Relaxed structures: In2Ga3As5

Biaxial strain was applied to In2Ga3As5 in the (0001) plane. Positive strain is tensile. Indices refer to the conventional cell of the ordered crystal (R3m). On the cubic axes of the simpler crystal in which Ga and In aren't told apart, (0001) is of the type {111}. The atoms and the rest of the lattice relaxed, so that the only stress is the imposed one.

In2Ga3As5 (R3m), relaxed in PBE (VASP):
{"group": "R3m", "cell": {"a": 4.193, "c": 51.433}, "sites": [["As", "3a", 0, 0, 0.0486], ["As", "3a", 0, 0, 0.2544], ["As", "3a", 0, 0, 0.4454], ["As", "3a", 0, 0, 0.6515], ["As", "3a", 0, 0, 0.8497], ["Ga", "3a", 0, 0, 0], ["Ga", "3a", 0, 0, 0.3971], ["Ga", "3a", 0, 0, 0.603], ["In", "3a", 0, 0, 0.2024], ["In", "3a", 0, 0, 0.798]]}

In2Ga3As5 (R3m), -2% biaxial strain in the (0001) plane, relaxed in PBE (VASP):
{"group": "R3m", "cell": {"a": 4.11, "c": 51.946}, "sites": [["As", "3a", 0, 0, 0.1506], ["As", "3a", 0, 0, 0.3487], ["As", "3a", 0, 0, 0.5551], ["As", "3a", 0, 0, 0.7457], ["As", "3a", 0, 0, 0.9518], ["Ga", "3a", 0, 0, 0.3967], ["Ga", "3a", 0, 0, 0.6029], ["Ga", "3a", 0, 0, 0.9998], ["In", "3a", 0, 0, 0.2017], ["In", "3a", 0, 0, 0.7971]]}

In2Ga3As5 (R3m), -1% biaxial strain in the (0001) plane, relaxed in PBE (VASP):
{"group": "R3m", "cell": {"a": 4.151, "c": 51.687}, "sites": [["As", "3a", 0, 0, 0.1505], ["As", "3a", 0, 0, 0.3486], ["As", "3a", 0, 0, 0.5549], ["As", "3a", 0, 0, 0.7456], ["As", "3a", 0, 0, 0.9516], ["Ga", "3a", 0, 0, 0.3969], ["Ga", "3a", 0, 0, 0.6029], ["Ga", "3a", 0, 0, 0.9998], ["In", "3a", 0, 0, 0.2019], ["In", "3a", 0, 0, 0.7973]]}

In2Ga3As5 (R3m), +1% biaxial strain in the (0001) plane, relaxed in PBE (VASP):
{"group": "R3m", "cell": {"a": 4.235, "c": 51.191}, "sites": [["As", "3a", 0, 0, 0.0487], ["As", "3a", 0, 0, 0.2545], ["As", "3a", 0, 0, 0.4456], ["As", "3a", 0, 0, 0.6516], ["As", "3a", 0, 0, 0.8498], ["Ga", "3a", 0, 0, 0.397], ["Ga", "3a", 0, 0, 0.6028], ["Ga", "3a", 0, 0, 0.9999], ["In", "3a", 0, 0, 0.2022], ["In", "3a", 0, 0, 0.7978]]}

In2Ga3As5 (R3m), +2% biaxial strain in the (0001) plane, relaxed in PBE (VASP):
{"group": "R3m", "cell": {"a": 4.277, "c": 50.948}, "sites": [["As", "3a", 0, 0, 0.15], ["As", "3a", 0, 0, 0.3483], ["As", "3a", 0, 0, 0.5542], ["As", "3a", 0, 0, 0.7455], ["As", "3a", 0, 0, 0.9511], ["Ga", "3a", 0, 0, 0.0002], ["Ga", "3a", 0, 0, 0.3973], ["Ga", "3a", 0, 0, 0.603], ["In", "3a", 0, 0, 0.2023], ["In", "3a", 0, 0, 0.798]]}

In2Ga3As5 (R3m), +2% biaxial strain in the (0001) plane, other dimensions held, relaxed in PBE (VASP):
{"group": "R3m", "cell": {"a": 4.277, "c": 51.432}, "sites": [["As", "3a", 0, 0, 0.1501], ["As", "3a", 0, 0, 0.3484], ["As", "3a", 0, 0, 0.5542], ["As", "3a", 0, 0, 0.7456], ["As", "3a", 0, 0, 0.9512], ["Ga", "3a", 0, 0, 0.0001], ["Ga", "3a", 0, 0, 0.3972], ["Ga", "3a", 0, 0, 0.6029], ["In", "3a", 0, 0, 0.2022], ["In", "3a", 0, 0, 0.798]]}
